Relaxed structures: V3Ge

In V3Ge, every Ge atom was replaced by Si or Sn. Each began in the structure of V3Ge, and the atoms and the lattice relaxed within its symmetry.

V3Ge (Pm-3n), relaxed in optB86b-vdW (VASP):
{"group": "Pm-3n", "cell": {"a": 4.729}, "sites": [["Ge", "2a", 0, 0, 0], ["V", "6c", 0, 0.5, 0.25]]}

V3Ge (Pm-3n), relaxed in MS2 (VASP):
{"group": "Pm-3n", "cell": {"a": 4.725}, "sites": [["Ge", "2a", 0, 0, 0], ["V", "6c", 0, 0.5, 0.25]]}

V3Si (Pm-3n), relaxed in optB86b-vdW (VASP):
{"group": "Pm-3n", "cell": {"a": 4.675}, "sites": [["Si", "2a", 0, 0, 0], ["V", "6c", 0, 0.5, 0.25]]}

V3Sn (Pm-3n), relaxed in optB86b-vdW (VASP):
{"group": "Pm-3n", "cell": {"a": 4.925}, "sites": [["Sn", "2a", 0, 0, 0], ["V", "6c", 0, 0.5, 0.25]]}

V3Sn (Pm-3n), relaxed in MS2 (VASP):
{"group": "Pm-3n", "cell": {"a": 4.926}, "sites": [["Sn", "2a", 0, 0, 0], ["V", "6c", 0, 0.5, 0.25]]}

V3Sn (Pm-3n), held on the lattice of V3Ge, spin-polarized, relaxed in PBEsol (Quantum ESPRESSO):
{"group": "Pm-3n", "cell": {"a": 4.703}, "sites": [["Sn", "2a", 0, 0, 0], ["V", "6c", 0, 0.5, 0.25]]}

V3Sn (Pm-3n), held on the lattice of V3Ge, spin-polarized, relaxed in optB86b-vdW (VASP):
{"group": "Pm-3n", "cell": {"a": 4.729}, "sites": [["Sn", "2a", 0, 0, 0], ["V", "6c", 0, 0.5, 0.25]]}
